Relaxed structures: Sc2AsO2

In Sc2AsO2, every Sc atom was replaced by Dy, Er or Lu. Each began in the structure of Sc2AsO2, and the atoms and the lattice relaxed within its symmetry.

Sc2AsO2 (I4/mmm), relaxed in LDA (GPAW):
{"group": "I4/mmm", "cell": {"a": 3.488, "c": 11.781}, "sites": [["As", "2a", 0, 0, 0], ["O", "4d", 0, 0.5, 0.25], ["Sc", "4e", 0, 0, 0.337]]}

Sc2AsO2 (I4/mmm), relaxed in r2SCAN (VASP):
{"group": "I4/mmm", "cell": {"a": 3.56, "c": 12.049}, "sites": [["As", "2a", 0, 0, 0], ["O", "4d", 0, 0.5, 0.25], ["Sc", "4e", 0, 0, 0.3363]]}

Dy2AsO2 (I4/mmm), spin-polarized, relaxed in r2SCAN (VASP):
{"group": "I4/mmm", "cell": {"a": 3.78, "c": 12.633}, "sites": [["As", "2a", 0, 0, 0], ["Dy", "4e", 0, 0, 0.3411], ["O", "4d", 0, 0.5, 0.25]]}

Er2AsO2 (I4/mmm), spin-polarized, relaxed in r2SCAN (VASP):
{"group": "I4/mmm", "cell": {"a": 3.735, "c": 12.734}, "sites": [["As", "2a", 0, 0, 0], ["Er", "4e", 0, 0, 0.3401], ["O", "4d", 0, 0.5, 0.25]]}

Lu2AsO2 (I4/mmm), relaxed in PBEsol (our DFT code):
{"group": "I4/mmm", "cell": {"a": 3.665, "c": 12.388}, "sites": [["As", "2a", 0, 0, 0], ["Lu", "4e", 0, 0, 0.3406], ["O", "4d", 0, 0.5, 0.25]]}

Lu2AsO2 (I4/mmm), relaxed in LDA (GPAW):
{"group": "I4/mmm", "cell": {"a": 3.631, "c": 12.243}, "sites": [["As", "2a", 0, 0, 0], ["Lu", "4e", 0, 0, 0.3414], ["O", "4d", 0, 0.5, 0.25]]}

Lu2AsO2 (I4/mmm), relaxed in r2SCAN (VASP):
{"group": "I4/mmm", "cell": {"a": 3.701, "c": 12.516}, "sites": [["As", "2a", 0, 0, 0], ["Lu", "4e", 0, 0, 0.3401], ["O", "4d", 0, 0.5, 0.25]]}

Dy2AsO2 (I4/mmm), held on the lattice of Sc2AsO2, spin-polarized, relaxed in PBEsol (our DFT code):
{"group": "I4/mmm", "cell": {"a": 3.526, "c": 11.929}, "sites": [["As", "2a", 0, 0, 0], ["Dy", "4e", 0, 0, 0.3515], ["O", "4d", 0, 0.5, 0.25]]}

Dy2AsO2 (I4/mmm), held on the lattice of Sc2AsO2, spin-polarized, relaxed in r2SCAN (VASP):
{"group": "I4/mmm", "cell": {"a": 3.56, "c": 12.049}, "sites": [["As", "2a", 0, 0, 0], ["Dy", "4e", 0, 0, 0.3503], ["O", "4d", 0, 0.5, 0.25]]}
